Tetragonal Fe4AsP from first principles

The starting structure is that of Fe2As (P4/nmm), with half of the As replaced by P in one ordered arrangement.

How was it computed?
The geometry is from PBEsol (VASP, 450 eV cutoff) under symmetry constraints. Values from the machine-learned potential SevenNet-0 follow a separate relaxation.

Computing times, on virtual CPUs of a shared server
Method | k-points | One run
PBEsol (VASP) | 9×9×3 | 2.5 min on 4 CPUs
TPSS (VASP) | 9×9×3 | 54 min on 2 CPUs
SevenNet-0 | n/a | under 1 s on 1 CPU
One run is the wall time to compute the 12-atom cell from scratch, at fixed geometry with those k-points, plus any analysis of its bands, orbitals and charges, which differs between methods.

The density of states is a broadened average over interpolated bands, and can be 20% or more from the value at the Fermi level itself. The formation energy's elemental references include orthorhombic P. Bulk Fe4AsP was computed with one antiparallel order, which can lower its symmetry. At its relaxed geometry under PBEsol, the parallel order ends about 20 meV per magnetic atom higher, and no other order was tried.

Where are the atoms?
The crystal is tetragonal, P4mm (No. 99), with a = 3.491 Å, c = 5.683 Å. Its sites are P 1b (1/2, 1/2, 0.744); Fe 1a (0, 0, 0.665), 1b (1/2, 1/2, 0.353), 2c (0, 1/2, 0.988); As 1a (0, 0, 0.262).

What does the calculation predict?
Property | PBEsol | SevenNet-0
Formation energy (eV/atom) | −0.317 | −0.317
Volume per atom (Å³) | 11.54 | 12.03
Density of states within 0.4 eV of E_F (states/eV per atom) | 1.00 | n/a

It has no band gap in PBEsol, and the states at the Fermi level are mainly Fe d.

What is known of its stability?
At 0 K, SevenNet-0 finds it unstable against strain.